Relaxed structures: SrRhAs

Films of SrRhAs with (11-20) faces were cut to different thicknesses. Each has the bulk's composition, and bare surfaces. Indices refer to the conventional cell of the ordered crystal (P63/mmc). The in-plane lattice was held at the bulk's, and all atoms relaxed.

The (11-20) surface of SrRhAs (P63/mmc), 4.2 Å film, relaxed in r2SCAN:
12
Lattice="9.1723 0 0 0 7.2404 0 0 0 15.078" pbc="T T F"
As 2.293 1.06 6.431
As 6.879 6.18 6.431
Sr 0 3.62 6.57
Sr 4.586 3.62 6.57
Rh 6.879 1.246 6.789
Rh 2.293 5.994 6.789
Rh 2.293 2.374 8.289
Rh 6.879 4.867 8.289
Sr 0 0 8.508
Sr 4.586 0 8.508
As 6.879 2.56 8.648
As 2.293 4.68 8.648

The (11-20) surface of SrRhAs (P63/mmc), 4.2 Å film, relaxed in PBEsol:
12
Lattice="9.0359 0 0 0 7.1978 0 0 0 15.078" pbc="T T F"
As 2.259 0.985 6.381
As 6.777 6.213 6.381
Sr 0 3.599 6.585
Sr 4.518 3.599 6.585
Rh 6.777 1.294 6.84
Rh 2.259 5.904 6.84
Rh 2.259 2.305 8.238
Rh 6.777 4.893 8.238
Sr 0 0 8.493
Sr 4.518 0 8.493
As 6.777 2.614 8.697
As 2.259 4.584 8.697

The (11-20) surface of SrRhAs (P63/mmc), 6.2 Å film, relaxed in r2SCAN:
18
Lattice="9.1723 0 0 0 7.2404 0 0 0 17.156" pbc="T T F"
As 2.293 1.195 6.546
Sr 0 3.62 6.474
Sr 4.586 3.62 6.474
As 6.879 6.045 6.546
Rh 6.879 1.176 6.676
Rh 2.293 6.065 6.676
Sr 0 0 8.578
Sr 4.586 0 8.578
As 6.879 2.42 8.578
Rh 2.293 2.464 8.578
As 2.293 4.82 8.578
Rh 6.879 4.776 8.578
Rh 6.879 1.176 10.481
Rh 2.293 6.065 10.481
As 2.293 1.195 10.61
As 6.879 6.045 10.61
Sr 0 3.62 10.683
Sr 4.586 3.62 10.683

The (11-20) surface of SrRhAs (P63/mmc), 6.2 Å film, relaxed in PBEsol:
18
Lattice="9.0359 0 0 0 7.1978 0 0 0 17.156" pbc="T T F"
As 2.259 1.163 6.549
Sr 0 3.599 6.503
Sr 4.518 3.599 6.503
As 6.777 6.034 6.549
Rh 6.777 1.186 6.673
Rh 2.259 6.012 6.673
Sr 0 0 8.578
Sr 4.518 0 8.578
Rh 2.259 2.413 8.578
As 6.777 2.428 8.578
As 2.259 4.77 8.578
Rh 6.777 4.785 8.578
Rh 6.777 1.186 10.483
Rh 2.259 6.012 10.483
As 2.259 1.163 10.607
As 6.777 6.034 10.607
Sr 0 3.599 10.653
Sr 4.518 3.599 10.653

The (11-20) surface of SrRhAs (P63/mmc), 8.3 Å film, relaxed in r2SCAN:
24
Lattice="9.1723 0 0 0 7.2404 0 0 0 19.2341" pbc="T T F"
As 2.293 0.981 6.464
Sr 0 3.62 6.462
Sr 4.586 3.62 6.462
As 6.879 6.26 6.464
Rh 6.879 1.377 6.819
Rh 2.293 5.863 6.819
Rh 2.293 2.562 8.27
Rh 6.879 4.678 8.27
Sr 0 0 8.468
Sr 4.586 0 8.468
As 6.879 2.362 8.9
As 2.293 4.878 8.9
As 2.293 1.258 10.334
As 6.879 5.982 10.334
Sr 0 3.62 10.766
Sr 4.586 3.62 10.766
Rh 6.879 1.058 10.964
Rh 2.293 6.183 10.964
Rh 2.293 2.243 12.415
Rh 6.879 4.998 12.415
Sr 0 0 12.772
Sr 4.586 0 12.772
As 6.879 2.64 12.77
As 2.293 4.601 12.77

The (11-20) surface of SrRhAs (P63/mmc), 8.3 Å film, relaxed in PBEsol:
24
Lattice="9.0359 0 0 0 7.1978 0 0 0 19.2341" pbc="T T F"
As 2.259 0.95 6.475
Sr 0 3.599 6.494
Sr 4.518 3.599 6.494
As 6.777 6.248 6.475
Rh 6.777 1.388 6.837
Rh 2.259 5.809 6.837
Rh 2.259 2.533 8.267
Rh 6.777 4.664 8.267
Sr 0 0 8.478
Sr 4.518 0 8.478
As 6.777 2.358 8.918
As 2.259 4.84 8.918
As 2.259 1.241 10.316
As 6.777 5.957 10.316
Sr 0 3.599 10.756
Sr 4.518 3.599 10.756
Rh 6.777 1.065 10.967
Rh 2.259 6.132 10.967
Rh 2.259 2.211 12.397
Rh 6.777 4.987 12.397
Sr 0 0 12.74
Sr 4.518 0 12.74
As 6.777 2.649 12.759
As 2.259 4.549 12.759
